Relaxed structures: GeSi2C2Sn

In GeSi2C2Sn, every Si atom was replaced by V or Pb. Each began in the structure of GeSi2C2Sn, and the atoms and the lattice relaxed within its symmetry.

GeSi2C2Sn (P3m1), unstable to distortion according to a learned potential, relaxed in rev-vdW-DF2 (VASP):
{"group": "P3m1", "cell": {"a": 3.096, "c": 11.086}, "sites": [["C", "1a", 0, 0, 0.957], ["C", "1c", "2/3", "1/3", 0.7317], ["Ge", "1b", "1/3", "2/3", 0.2384], ["Si", "1a", 0, 0, 0.7836], ["Si", "1b", "1/3", "2/3", 0.0126], ["Sn", "1c", "2/3", "1/3", 0.5266]]}

GeV2C2Sn (P3m1), unstable to distortion according to a learned potential, relaxed in rev-vdW-DF2 (VASP):
{"group": "P3m1", "cell": {"a": 3.146, "c": 11.012}, "sites": [["C", "1a", 0, 0, 0.9613], ["C", "1c", "2/3", "1/3", 0.722], ["Ge", "1b", "1/3", "2/3", 0.2518], ["Sn", "1c", "2/3", "1/3", 0.5114], ["V", "1a", 0, 0, 0.7829], ["V", "1b", "1/3", "2/3", 0.0206]]}

GePb2C2Sn (P3m1), relaxed in rev-vdW-DF2 (VASP):
{"group": "P3m1", "cell": {"a": 3.946, "c": 9.956}, "sites": [["C", "1a", 0, 0, 0.9828], ["C", "1c", "2/3", "1/3", 0.6752], ["Ge", "1b", "1/3", "2/3", 0.333], ["Pb", "1a", 0, 0, 0.7496], ["Pb", "1b", "1/3", "2/3", 0.0534], ["Sn", "1c", "2/3", "1/3", 0.4561]]}
